Relaxed structures: Cu2HgSiSe4

In Cu2HgSiSe4, one Cu atom in 8 was replaced by Ca or Fe. All runs used one cell of 32 atoms, in which the atoms and the lattice relaxed.

Cu2HgSiSe4 (Pmn21), relaxed in CAM-B3LYP:
{"group": "Pmn2_1", "cell": {"a": 8.066, "b": 6.917, "c": 6.642}, "sites": [["Cu", "4b", 0.2482, 0.825, 0.5008], ["Hg", "2a", 0, 0.6505, 0.0027], ["Se", "2a", 0, 0.2978, 0.1626], ["Se", "2a", 0, 0.6409, 0.6013], ["Se", "4b", 0.2262, 0.1614, 0.6316], ["Si", "2a", 0, 0.3224, 0.5072]]}

Ca substituting for Cu in Cu2HgSiSe4 (Pmn21), 1 in 8, relaxed in r2SCAN:
32
Lattice="-0.0096 6.8892 -6.6391 -0.0074 -6.8804 -6.63 -8.2452 0.0056 -6.6446" pbc="T T T"
Cu -6.235 1.256 -16.589
Se -6.387 -1.113 -15.946
Cu -2.062 -1.147 -13.283
Si -4.139 2.3 -13.237
Ca -6.071 -1.096 -13.145
Se -3.828 -2.626 -12.507
Se -5.928 -5.81 -12.36
Se -2.387 1.083 -12.346
Se -8.237 4.991 -12.312
Se -6.054 1.541 -12.246
Si -0.035 -2.199 -10.001
Cu -2.062 1.235 -9.951
Hg -4.006 4.433 -10.018
Cu -6.253 1.268 -9.822
Hg -4.11 -2.357 -9.739
Se -0.032 2.415 -9.319
Se -6.447 -1.064 -9.093
Se -1.806 -1.044 -9.088
Se -1.873 5.824 -9.038
Se -4.157 -4.95 -8.888
Se -4.126 1.935 -8.895
Hg -0.032 -4.749 -6.655
Cu -6.134 -1.187 -6.654
Cu -2.047 -1.21 -6.699
Si -4.055 2.096 -6.592
Hg -0.229 2.499 -6.645
Se -4.079 -2.345 -6.092
Se -2.244 0.985 -5.717
Se -0.195 -2.187 -5.511
Cu -2.082 1.206 -3.299
Si -0.056 -2.223 -3.228
Se -0.069 2.451 -2.743

Ca substituting for Cu in Cu2HgSiSe4 (Pmn21), 1 in 8, relaxed in PBEsol:
32
Lattice="-0.02 6.8418 -6.5772 -0.0118 -6.8437 -6.5792 -8.1677 0.0039 -6.5975" pbc="T T T"
Cu -6.2 1.228 -16.454
Se -6.331 -1.112 -15.84
Cu -2.076 -1.148 -13.183
Ca -5.96 -1.048 -13.069
Si -4.106 2.288 -13.119
Se -3.787 -2.614 -12.374
Se -5.911 -5.795 -12.264
Se -2.343 1.058 -12.251
Se -8.177 4.963 -12.243
Se -6.033 1.552 -12.121
Si -0.063 -2.212 -9.923
Cu -2.061 1.201 -9.881
Hg -3.998 4.385 -9.92
Hg -4.093 -2.379 -9.654
Cu -6.206 1.234 -9.737
Se -0.054 2.358 -9.244
Se -6.369 -1.057 -9
Se -1.83 -1.041 -9.008
Se -1.897 5.788 -8.967
Se -4.098 1.912 -8.85
Se -4.13 -4.946 -8.838
Hg -0.026 -4.655 -6.586
Cu -6.071 -1.182 -6.595
Cu -2.014 -1.203 -6.641
Hg -0.23 2.49 -6.596
Si -4.022 2.076 -6.538
Se -4.032 -2.304 -6.031
Se -2.206 0.965 -5.664
Se -0.158 -2.144 -5.494
Cu -2.069 1.189 -3.276
Si -0.055 -2.221 -3.197
Se -0.081 2.395 -2.696

Fe substituting for Cu in Cu2HgSiSe4 (Pmn21), 1 in 8, spin-polarized, relaxed in r2SCAN:
32
Lattice="0.0019 6.8235 -6.5991 -0.0074 -6.8194 -6.5948 -8.0631 -0.0034 -6.6004" pbc="T T T"
Cu -6.071 1.192 -16.487
Se -6.244 -1.073 -15.597
Hg -8.054 -4.432 -13.211
Cu -2.037 -1.172 -13.181
Si -4.017 2.203 -13.152
Fe -6.035 -1.174 -13.136
Se -4.02 -2.406 -12.558
Se -5.863 -5.757 -12.288
Se -5.852 1.1 -12.278
Se -2.197 1.085 -12.294
Hg -4.018 -2.392 -9.873
Si -0.008 -2.196 -9.855
Cu -6.065 1.182 -9.872
Cu -2.009 1.194 -9.893
Hg -4.021 4.436 -9.905
Se -0.007 2.394 -9.275
Se -6.239 -1.08 -8.995
Se -1.822 -1.065 -8.998
Se -1.827 5.749 -8.988
Se -4.036 1.966 -8.853
Se -4.042 -4.865 -8.849
Cu -6.04 -1.193 -6.594
Cu -2.049 -1.18 -6.602
Si -4.03 2.169 -6.551
Hg -0.012 2.388 -6.602
Se -4.034 -2.386 -5.98
Se -2.206 1.067 -5.691
Se -0.029 -1.961 -5.554
Se -0.002 4.856 -5.558
Cu -2.01 1.179 -3.289
Si -0.005 -2.193 -3.239
Se -0.009 2.387 -2.691

Fe substituting for Cu in Cu2HgSiSe4 (Pmn21), 1 in 8, spin-polarized, relaxed in PBEsol:
32
Lattice="0.0034 6.7714 -6.5396 -0.0074 -6.7671 -6.5351 -7.9977 -0.0042 -6.5399" pbc="T T T"
Cu -6.023 1.176 -16.335
Se -6.179 -1.046 -15.415
Hg -7.982 -4.385 -13.082
Cu -2.026 -1.157 -13.061
Fe -5.977 -1.16 -13.021
Si -3.986 2.192 -13.032
Se -4.004 -2.345 -12.444
Se -5.83 -5.727 -12.167
Se -5.821 1.05 -12.172
Se -2.159 1.07 -12.179
Se -7.999 -1.923 -12.085
Hg -3.994 -2.38 -9.779
Si -0.004 -2.188 -9.757
Cu -6.017 1.161 -9.796
Cu -1.992 1.18 -9.804
Hg -4 4.4 -9.799
Se -0.008 2.346 -9.188
Se -6.173 -1.061 -8.903
Se -1.828 -1.048 -8.913
Se -1.828 5.715 -8.904
Se -4.008 -4.835 -8.796
Se -4.006 1.94 -8.801
Cu -5.989 -1.185 -6.53
Cu -2.024 -1.171 -6.542
Si -3.999 2.161 -6.491
Hg -0.006 2.376 -6.536
Se -3.998 -2.338 -5.913
Se -2.171 1.048 -5.635
Se -0.003 4.828 -5.528
Cu -1.991 1.166 -3.261
Si -0.003 -2.183 -3.215
Se -0.006 2.335 -2.66

Fe substituting for Cu in Cu2HgSiSe4 (Pmn21), 1 in 8, spin-polarized, relaxed in HSE06:
32
Lattice="0.0002 6.8856 -6.6196 -0.0091 -6.877 -6.6108 -8.0433 -0.0013 -6.6206" pbc="T T T"
Si -8.049 -2.222 -16.504
Cu -6.069 1.206 -16.544
Se -6.237 -1.091 -15.664
Hg -8.027 -4.434 -13.227
Fe -6.019 -1.187 -13.177
Cu -2.038 -1.182 -13.226
Si -4.013 2.237 -13.183
Hg -8.023 2.412 -13.219
Se -4.014 -2.453 -12.56
Se -5.848 -5.783 -12.354
Se -2.187 1.119 -12.36
Se -5.831 1.114 -12.336
Hg -4.008 -2.437 -9.902
Cu -6.051 1.2 -9.905
Cu -2.004 1.206 -9.928
Hg -4.036 4.471 -9.917
Se -0.012 2.453 -9.262
Se -6.223 -1.109 -9.054
Se -1.826 -1.094 -9.05
Se -1.833 5.783 -9.045
Se -4.038 -4.868 -8.852
Se -4.025 2.032 -8.86
Cu -6.027 -1.204 -6.625
Cu -2.053 -1.188 -6.622
Si -4.013 2.21 -6.566
Se -4.028 -2.437 -5.961
Se -2.191 1.098 -5.738
Se -0.035 -2.008 -5.552
Se -0.006 4.859 -5.561
Si -0.011 -2.224 -3.253
Cu -2.004 1.192 -3.304
Se -0.01 2.446 -2.66

Fe substituting for Cu in Cu2HgSiSe4 (Pmn21), 1 in 8, spin-polarized, relaxed in CAM-B3LYP:
32
Lattice="-0.0004 6.932 -6.6485 -0.0054 -6.9256 -6.6419 -8.063 0.0002 -6.6488" pbc="T T T"
Si -8.066 -2.236 -16.579
Cu -6.076 1.213 -16.619
Se -6.253 -1.112 -15.752
Hg -8.054 -4.479 -13.281
Cu -2.035 -1.194 -13.287
Hg -8.049 2.424 -13.275
Fe -6.027 -1.195 -13.239
Si -4.027 2.253 -13.243
Se -4.016 -2.496 -12.605
Se -5.857 -5.806 -12.423
Se -5.846 1.139 -12.404
Se -2.202 1.135 -12.425
Cu -6.061 1.21 -9.951
Cu -2.008 1.21 -9.97
Hg -4.048 4.511 -9.959
Hg -4.022 -2.441 -9.948
Se -0.008 2.49 -9.292
Se -6.243 -1.127 -9.105
Se -1.825 -1.118 -9.1
Se -1.833 5.808 -9.096
Se -4.042 -4.871 -8.882
Se -4.031 2.072 -8.888
Cu -6.041 -1.208 -6.652
Cu -2.049 -1.199 -6.646
Si -4.022 2.229 -6.597
Se -4.036 -2.477 -5.976
Se -2.201 1.117 -5.773
Se -0.03 -2.057 -5.563
Se -0.005 4.866 -5.575
Si -0.011 -2.242 -3.272
Cu -2.008 1.201 -3.316
Se -0.007 2.487 -2.657
